Relaxed structures: MgCoO2

Hydrostatic pressure was applied to MgCoO2. The atoms and the lattice relaxed at each pressure.

MgCoO2 (R-3m), at 2 GPa, spin-polarized, relaxed in PBEsol:
{"group": "R-3m", "cell": {"a": 2.929, "c": 14.655}, "sites": [["Co", "3b", 0, 0, 0.5], ["Mg", "3a", 0, 0, 0], ["O", "6c", 0, 0, 0.2526]]}

MgCoO2 (R-3m), at 4 GPa, spin-polarized, relaxed in PBEsol:
{"group": "R-3m", "cell": {"a": 2.919, "c": 14.611}, "sites": [["Co", "3b", 0, 0, 0.5], ["Mg", "3a", 0, 0, 0], ["O", "6c", 0, 0, 0.2526]]}

MgCoO2 (R-3m), at 6 GPa, spin-polarized, relaxed in PBEsol:
{"group": "R-3m", "cell": {"a": 2.909, "c": 14.569}, "sites": [["Co", "3b", 0, 0, 0.5], ["Mg", "3a", 0, 0, 0], ["O", "6c", 0, 0, 0.2527]]}

MgCoO2 (R-3m), at 8 GPa, spin-polarized, relaxed in PBEsol:
{"group": "R-3m", "cell": {"a": 2.899, "c": 14.531}, "sites": [["Co", "3b", 0, 0, 0.5], ["Mg", "3a", 0, 0, 0], ["O", "6c", 0, 0, 0.2528]]}
